Computed properties of Ga2BP3 (Cm)

The starting structure is that of GaP (F-43m), with 1/3 of the Ga replaced by B in one ordered arrangement.

Method
Structure relaxed by r2SCAN in our DFT code. Also run on that structure: the hybrid HSE06 (our DFT code). Relaxed separately: PBEsol (our DFT code).

Computing times, on virtual CPUs of a shared AMD EPYC server
Method | k-points | One run
r2SCAN (our DFT code) | 5×5×4 | 77 s on 1 CPU
r2SCAN (VASP) | 5×5×4 | not given
PBEsol (our DFT code) | 5×5×4 | 40 s on 1 CPU
mBEEF (VASP) | 5×5×4 | not given
r2SCAN+SOC (our DFT code) | 5×5×4 | 92 s on 2 CPUs
HSE06 (our DFT code) | 3×3×3 | 78 s on 1 CPU
HISS (our DFT code) | 3×3×3 | 85 s on 1 CPU
One run is the wall time to compute the 12-atom cell from scratch, at fixed geometry with those k-points, plus any analysis of its bands, orbitals and charges, which differs between methods. Semilocal runs correct the energies, forces and stresses of HSE06 (our DFT code) and HISS (our DFT code) for a coarse k-mesh, and a single run's time leaves them out.

The formation energy's elemental references include orthorhombic P. The HSE06 k-mesh is coarse, which can put its gap about 0.1 eV off.

Structure
The crystal is monoclinic (Cm). Its primitive cell in POSCAR format:
Ga2BP3
1.0
3.1477 -5.4547 0.0035
3.1477 5.4547 0.0035
-2.092 0 5.979
B P Ga
2 6 4
Direct
0.1646 0.4959 0.4973
0.4959 0.1646 0.4973
0.4965 0.8706 0.6053
0.0556 0.3853 0.1633
0.8706 0.4965 0.6053
0.3853 0.0556 0.1633
0.2357 0.2357 0.607
0.7106 0.7106 0.1161
0.6613 0.0091 0.9985
0.0091 0.6613 0.9985
0.3317 0.3317 0.999
0.8329 0.8329 0.4992

Properties
Property | r2SCAN | HSE06 | PBEsol
Band gap (eV) | 1.09 | 1.53 | 0.68
Formation energy (eV/atom) | −0.336 | n/a | −0.255
Volume per atom (Å³) | 17.12 | n/a | 16.92
Bulk modulus (GPa) | n/a | n/a | 103

In r2SCAN the gap is indirect; the valence edge is mainly P p.

Stability
At 0 K, PBEsol finds no imaginary vibration at the zone centre.